Relaxed structures: Fe3CoP4

One point defect at a time was put into Fe3CoP4: Fe-on-P antisite (site 1 of 4); P vacancy (site 3 of 4); P vacancy (site 4 of 4). The perfect cell has 32 atoms. Its lattice was held, and the atoms relaxed.

A neutral Fe-on-P antisite (site 1 of 4) in Fe3CoP4 (Pm), 32-atom cell, spin-polarized, relaxed in PBEsol:
32
Lattice="-5.0109 0 -5.6144 5.0355 0 -5.6206 5.0232 -6.2183 -0.0031" pbc="T T T"
P 1.605 -1.533 -10.489
P 3.478 -3.098 -9.741
Co 5.023 -4.65 -8.979
Co 0 -1.569 -8.976
Fe 2.514 -4.61 -8.442
Fe 2.479 -1.719 -8.389
P 1.033 0 -7.758
P 0.938 -3.116 -7.66
P 4.054 -4.679 -6.882
P 4.061 -1.563 -6.888
P -0.969 -1.539 -6.879
Fe 2.531 -3.119 -6.168
Fe -2.53 0 -6.232
Fe 2.536 0 -6.197
Fe 0.026 -3.081 -5.61
Fe 5.049 -3.137 -5.613
Fe 0.042 0 -5.645
Fe 5.019 0 -5.633
P 1.593 -4.685 -4.872
P 6.594 -4.666 -4.896
P 1.571 -1.552 -4.893
P 3.465 -3.12 -4.124
P 3.466 0 -4.072
Fe -1.681 0 -4.025
Co 5.028 -4.594 -3.336
Co 0.005 -1.624 -3.333
Fe 2.467 -4.499 -2.771
Fe 2.502 -1.608 -2.824
P 0.907 0 -2.146
P 0.926 -3.102 -2.043
P 4.048 -4.656 -1.27
Fe 2.519 -3.1 -0.551

A neutral P vacancy (site 3 of 4) in Fe3CoP4 (Pm), 32-atom cell, spin-polarized, relaxed in PBEsol:
31
Lattice="-5.0109 0 -5.6144 5.0355 0 -5.6206 5.0232 -6.2183 -0.0031" pbc="T T T"
P 1.547 -1.534 -10.501
P 3.469 -3.123 -9.731
Co 5.041 -4.664 -8.963
Co -0.003 -1.556 -8.963
Fe 2.527 -4.664 -8.435
Fe 2.501 -1.553 -8.429
P 0.882 -3.177 -7.673
P 0.958 -0.015 -7.696
P 4.048 -4.664 -6.869
P -0.953 -1.608 -6.893
P 4.07 -1.501 -6.896
Fe 2.529 -3.078 -6.185
Fe 2.511 -0.084 -6.162
Fe -2.494 -0.031 -6.182
Fe 0.05 -3.104 -5.581
Fe 5.027 -3.083 -5.637
Fe -4.973 -0.006 -5.578
Fe 0.004 -0.026 -5.634
P 6.626 -4.664 -4.963
P 1.537 -4.664 -4.917
P 1.535 -1.575 -4.883
P 3.485 -6.207 -4.079
P 8.48 -6.205 -4.117
P 3.485 -3.121 -4.079
Co 5.063 -4.664 -3.44
Co -0.015 -1.553 -3.345
Fe 2.517 -4.664 -2.755
Fe 2.488 -1.556 -2.812
P 5.893 -6.15 -2.059
P 0.945 -3.094 -2.079
Fe 2.499 -3.025 -0.544

A neutral P vacancy (site 4 of 4) in Fe3CoP4 (Pm), 32-atom cell, spin-polarized, relaxed in PBEsol:
31
Lattice="-5.0109 0 -5.6144 5.0355 0 -5.6206 5.0232 -6.2183 -0.0031" pbc="T T T"
P 1.589 -1.508 -10.507
P 3.493 -3.121 -9.712
Co -0.003 -1.551 -8.971
Co 5 -4.664 -8.903
Fe 2.487 -4.664 -8.396
Fe 2.508 -1.556 -8.431
P 5.99 -6.209 -7.724
P 0.952 -3.113 -7.685
P 4.056 -4.664 -6.856
P 4.035 -1.564 -6.898
P -0.988 -1.545 -6.895
Fe 7.537 -6.203 -6.174
Fe 2.566 -3.101 -6.213
Fe -2.458 -0.009 -6.21
Fe 0.002 -2.999 -5.653
Fe 5.025 -0.11 -5.656
Fe 5.045 -3.056 -5.611
Fe 0.022 -0.053 -5.608
P 6.558 -4.664 -4.896
P 1.577 -1.601 -4.889
P 3.404 -6.173 -4.13
P 8.504 -6.207 -4.097
P 3.404 -3.155 -4.13
Co -0.016 -1.558 -3.353
Co 5.019 -4.664 -3.344
Fe 2.535 -4.664 -2.77
Fe 2.495 -1.553 -2.813
P 5.963 -6.214 -2.071
P 0.954 -3.118 -2.103
P 4.096 -4.664 -1.201
Fe 2.501 -3.124 -0.554
